Monoclinic Sr2PdIn3 from first principles

Sr2PdIn3 was modelled from Sr2AuIn3 (Cm) by replacing Au by Pd.

We optimised the atoms and lattice with plane-wave r2SCAN, keeping the symmetry. For comparison we relaxed it with PBEsol.

Computing times, on virtual CPUs of a shared AMD EPYC server
Method | k-points | One run
r2SCAN | 8×8×6 | 2.1 min on 1 CPU
PBEsol | 8×8×6 | 84 s on 1 CPU
r2SCAN+SOC | 8×8×6 | 3.1 min on 2 CPUs
HSE06 | 7×7×5 | 88 s on 6 CPUs
HISS | 7×7×5 | 92 s on 6 CPUs
One run is the wall time to compute the 6-atom cell from scratch, at fixed geometry with those k-points, plus any analysis of its bands, orbitals and charges, which differs between methods.

The plasma energy is the unscreened one, from the bands' slopes on the Fermi surface, which was sampled on a fine grid of its own, and not on the k-mesh. It is not the plasmon's energy, which is shifted by transitions between bands. Among metals that have been measured, Drude fits to optical data mostly come within 10% of such values for simple and noble metals. They are up to about 40% lower for transition metals and their compounds, and lower still for strongly correlated ones. The mean over directions is a root mean square. The resistivity is only the part that phonons cause in a perfect, ordered crystal, by the Boltzmann equation with harmonic phonons and no thermal expansion. In tests, half of 74 compounds measured 1.1 to 2 times r2SCAN's value, or 1.2 to 2.1 times PBEsol's, in part from their defects. A quarter measured more, carbides often several times as much, and a few about a third less than was computed. The mean over directions is the inverse of the mean conductivity, and is near a polycrystal's value.

The crystal is monoclinic (Cm). Its primitive cell in extended XYZ format, in Å:
6
Lattice="5.6858 -2.417 0.017 5.6858 2.417 0.017 -5.1336 0 6.0286" pbc="T T T"
Sr 0.094 0 0.022
Sr 8.146 0 2.408
In 3.056 0 4.744
In 3.501 0 0.079
In 0.052 0 3.557
Pd 4.834 0 2.527

Method | Formation energy (eV/atom) | Volume per atom (Å³) | Resistivity from phonons at 300 K (mean over directions), in μΩ cm | Drude plasma energy (mean over directions), in eV
r2SCAN | −0.651 | 27.69 | 30.0 | 3.24
PBEsol | −0.565 | 26.73 | 30.6 | 3.26

It has no band gap in r2SCAN. It has none in HSE06 or HISS either.

At 0 K, r2SCAN finds no imaginary vibration in a supercell of 108 atoms.